Tetragonal PbGa2 from first principles

PbGa2 was modelled from InSn2 (I4/mmm) by replacing Sn by Ga, then replacing In by Pb.

How was it computed?
r2SCAN: meta-GGA DFT (our DFT code), gave the structure
HSE06: hybrid DFT (our DFT code), relaxed for itself
PBEsol: plane-wave DFT (our DFT code), relaxed for itself

Computing times, on virtual CPUs of a shared AMD EPYC server
Method | k-points | One run
r2SCAN (our DFT code) | 12×12×12 | 38 s on 1 CPU
r2SCAN (VASP) | 12×12×12 | not given
PBEsol (our DFT code) | 12×12×12 | 23 s on 1 CPU
r2SCAN+SOC (our DFT code) | 12×12×12 | 70 s on 1 CPU
HSE06 (our DFT code) | 10×10×10 | 46 s on 6 CPUs
One run is the wall time to compute the 3-atom cell from scratch, at fixed geometry with those k-points, plus any analysis of its bands, orbitals and charges, which differs between methods.

The cell's proportions changed by 26% as it relaxed. HSE06 tends to make a metal's bands too wide and its moments too large, so a GGA is often nearer to measurement. The density of states is a broadened average over interpolated bands, and can be 20% or more from the value at the Fermi level itself.

What does the calculation predict?
Property | r2SCAN | HSE06 | PBEsol
Formation energy (eV/atom) | 0.158 | 0.101 | 0.068
Volume per atom (Å³) | 22.90 | 22.93 | 22.22
Bulk modulus (GPa) | 48 | n/a | 53
Density of states at E_F (states/eV per atom) | 0.45 | 0.42 | 0.46
Shear modulus (GPa) | 4 | n/a | 9
Debye temperature from elasticity (K) | 87 | n/a | 120

It has no band gap in r2SCAN, and the states at the Fermi level are mainly Ga p and Pb p. It has none in HSE06 either. BEEF-vdW in the program VASP disagrees on the volume per atom, giving 24.62 Å³.

What is known of its stability?
At 0 K, PBEsol finds no imaginary vibration at the zone centre. In r2SCAN it is unstable against its elements.

Where are the atoms?
The crystal is tetragonal (I4/mmm). Its primitive cell in JSON:
{"lattice_angstrom": [[0.0, 0.0, 3.5001], [-3.5001, 0.0, 0.0], [1.75, -5.6081, 1.75]], "species": ["Pb", "Ga", "Ga"], "fractional": [[0.0, 0.0, 0.0], [0.3062, 0.6938, 0.3875], [0.6938, 0.3062, 0.6125]]}